Relaxed structures: SrPtIn4

One point defect at a time was put into SrPtIn4: Pt vacancy; In interstitial; O interstitial. The perfect cell has 24 atoms. Its lattice was held, and the atoms relaxed.

SrPtIn4 (P21/m), relaxed in PBEsol:
{"group": "P2_1/m", "cell": {"a": 4.557, "b": 7.433, "c": 8.79, "beta": 105.02}, "sites": [["In", "2a", 0, 0, 0], ["In", "2e", 0.4333, 0.25, 0.8664], ["In", "4f", 0.1843, 0.5498, 0.368], ["Pt", "2e", 0.2754, 0.25, 0.5513], ["Sr", "2e", 0.3731, 0.75, 0.7475]]}

A neutral Pt vacancy in SrPtIn4 (P21/m), 24-atom cell, relaxed in PBEsol:
23
Lattice="-4.5571 0 7.4325 -4.5571 0 -7.4325 -2.2786 -8.4893 0" pbc="T T T"
In -4.56 -3.135 -4.132
In -6.849 -8.48 -3.674
In -6.831 -5.359 -3.335
In -4.555 -7.333 -1.858
In -9.119 -6.931 -1.858
Pt -4.558 -4.642 -1.858
Sr -2.313 -2.107 -1.858
Sr -6.797 -2.03 -1.858
In -6.831 -5.359 -0.381
In -2.295 -5.393 -0.383
In -6.849 -8.48 -0.042
In -9.105 -0.04 -0.017
In -9.1 -3.263 0.256
In -4.56 -3.135 0.416
Pt -2.269 -3.841 1.841
In -6.837 -1.164 1.842
Sr -9.12 -6.399 1.857
Sr -4.562 -6.399 1.859
Pt -6.826 -3.841 1.875
In -2.28 -1.164 1.874
In -4.543 -3.263 3.46
In -4.548 -0.04 3.733
In -6.852 -5.393 4.1

A neutral In interstitial in SrPtIn4 (P21/m), 24-atom cell, relaxed in PBEsol:
25
Lattice="-4.5571 0 7.4325 -4.5571 0 -7.4325 -2.2786 -8.4893 0" pbc="T T T"
In -6.845 -8.412 -7.331
In -4.559 -3.065 -4.082
In -6.845 -8.412 -3.818
In -6.839 -5.289 -3.296
In -4.554 -7.303 -1.869
Pt -9.115 -4.654 -1.854
Pt -4.558 -4.654 -1.862
Sr -2.279 -2.215 -1.873
In -9.111 -7.303 -1.848
Sr -6.836 -2.215 -1.843
In -4.547 -0.203 -0.774
In -2.282 -5.289 -0.421
In -6.831 -5.347 -0.314
In -9.117 -3.065 0.366
In -4.553 -3.051 0.368
In -6.838 -7.926 1.858
Sr -9.317 -6.166 1.858
Sr -4.356 -6.164 1.858
Pt -6.82 -3.713 1.858
Pt -2.289 -3.719 1.858
In -6.948 -1.057 1.858
In -2.177 -1.062 1.858
In -4.553 -3.051 3.348
In -6.831 -5.347 4.03
In -4.547 -0.203 4.49

A neutral O interstitial in SrPtIn4 (P21/m), 24-atom cell, relaxed in PBEsol:
25
Lattice="-4.5571 0 7.4325 -4.5571 0 -7.4325 -2.2786 -8.4893 0" pbc="T T T"
In -4.571 -3.176 -4.073
In -4.568 -0.058 -3.805
In -6.841 -5.511 -3.39
In -9.169 -7.409 -1.969
In -4.508 -7.419 -1.982
Pt -4.547 -4.747 -1.863
Sr -6.854 -2.188 -1.893
Sr -2.261 -2.226 -1.86
Pt -9.126 -4.75 -1.821
In -6.832 -5.135 -0.438
In -2.281 -5.469 -0.337
In -4.556 -0.271 -0.319
In -9.117 -0.068 -0.017
In -4.536 -3.245 0.405
In -9.126 -3.144 0.393
O -6.832 -6.919 0.719
Sr -4.725 -6.478 1.768
Sr -8.943 -6.399 1.762
In -2.316 -1.239 1.842
In -6.813 -1.128 1.847
Pt -2.271 -3.91 1.876
Pt -6.837 -3.76 1.926
In -4.541 -3.218 3.372
In -4.554 -0.118 3.747
In -6.827 -5.397 4.108
